YAl2Ga2N5 (R3m)

This crystal was derived from ScIn2Ga2N5 (R3m; itself made from InN by substitution) by replacing In by Al, then replacing Sc by Y.

How was it computed?
Our DFT code relaxed the cell in r2SCAN, with our DFT code's soft PAW datasets, plane waves to 500 eV, Gaussian smearing of 0.02 eV. That geometry also served for the hybrid HSE06 (our DFT code). A copy was also relaxed with PBEsol (our DFT code).

Computing times, on virtual CPUs of a shared AMD EPYC server
Method | k-points | One run
r2SCAN (our DFT code) | 8×8×8 | 81 s on 1 CPU
PBEsol (our DFT code) | 8×8×8 | 40 s on 1 CPU
r2SCAN+rVV10 (VASP) | 8×8×8 | not given
MGGAC (VASP) | 8×8×8 | not given
HSE06 (our DFT code) | 5×5×5 | 54 s on 2 CPUs
DD-r2SCANH (our DFT code) | 5×5×5 | 70 s on 2 CPUs
One run is the wall time to compute the 10-atom cell from scratch, at fixed geometry with those k-points, plus any analysis of its bands, orbitals and charges, which differs between methods. One run of DD-r2SCANH (our DFT code) leaves out the run for its permittivity.

A machine-learned potential finds that this structure, once disturbed, distorts and gains at least 49 meV per atom.

What does the calculation predict?
Band gap (eV): r2SCAN gives 2.49, HSE06 gives 3.14, PBEsol gives 2.03
Formation energy (eV/atom): r2SCAN gives −1.078, PBEsol gives −0.979
Volume per atom (Å³): r2SCAN gives 12.19, PBEsol gives 12.16
Mean static permittivity: r2SCAN gives 12.6
Harmonic-mean electron mass (m_e): r2SCAN gives 0.258, PBEsol gives 0.233

In r2SCAN the gap is direct; the valence edge is mainly N p.

What is known of its stability?
At 0 K, r2SCAN finds no imaginary vibration at the zone centre, though PBEsol finds it unstable against strain.

Where are the atoms?
data_YAl2Ga2N5
_symmetry_space_group_name_H-M 'R3m'
_symmetry_Int_Tables_number 160
_cell_length_a 3.231
_cell_length_b 3.231
_cell_length_c 40.435
_cell_angle_alpha 90
_cell_angle_beta 90
_cell_angle_gamma 120
loop_
_atom_site_label
_atom_site_fract_x
_atom_site_fract_y
_atom_site_fract_z
N1 0 0 0.0456
N2 0 0 0.4423
N3 0 0 0.8587
N4 0 0 0.2539
N5 0 0 0.6483
Y1 0 0 0.801
Ga1 0 0 0.9973
Ga2 0 0 0.3945
Al1 0 0 0.2069
Al2 0 0 0.6015